Orthorhombic Hf3NiIr2Cu3Al3 from first principles

This crystal was derived from HfIrCuAl (F-43m) by replacing 33.3% of the Ir by Ni in an ordered pattern.

Method
Structure relaxed by r2SCAN in a DFT program. Relaxed separately: the hybrid HSE06 and PBEsol.

Computing times, on virtual CPUs of a shared AMD EPYC server
Method | k-points | One run
r2SCAN | 7×7×7 | 2.5 min on 2 CPUs
PBEsol | 7×7×7 | 2.9 min on 1 CPU
r2SCAN+rVV10 | 7×7×7 | 2.6 min on 1 CPU
HSE06 | 7×7×7 | 2.4 min on 16 CPUs
One run is the wall time to compute the 12-atom cell from scratch, at fixed geometry with those k-points, plus any analysis of its bands, orbitals and charges, which differs between methods.

The properties listed below are for a state with no moment on Ni. HSE06 tends to make a metal's bands too wide and its moments too large, so a GGA is often nearer to measurement. The density of states is a broadened average over interpolated bands, and can be 20% or more from the value at the Fermi level itself.

Structure
{"space_group": "Imm2 (No. 44)", "abc_angstrom": [4.396, 13.123, 6.193], "angles": [90, 90, 90], "sites": [["Al", "4d", 0, 0.3339, 0.5011], ["Al", "2a", 0, 0, 0.4989], ["Cu", "4d", 0, 0.1763, 0.2427], ["Cu", "2b", 0, 0.5, 0.2714], ["Hf", "2a", 0, 0, 0.0151], ["Hf", "4d", 0, 0.341, 0.9919], ["Ni", "2b", 0.5, 0, 0.2399], ["Ir", "4d", 0, 0.1668, 0.7517]]}

Properties
Formation energy (eV/atom): r2SCAN gives −0.644, HSE06 gives −0.667, PBEsol gives −0.594
Volume per atom (Å³): r2SCAN gives 14.88, HSE06 gives 15.00, PBEsol gives 14.72
Bulk modulus (GPa): PBEsol gives 177
Density of states within 0.4 eV of E_F (states/eV per atom): r2SCAN gives 0.48, HSE06 gives 0.41, PBEsol gives 0.50
Shear modulus (GPa): PBEsol gives 42
Debye temperature from elasticity (K): PBEsol gives 259

It has no band gap in r2SCAN. It has none in HSE06 either.

Stability
At 0 K, r2SCAN finds no imaginary vibration at the zone centre.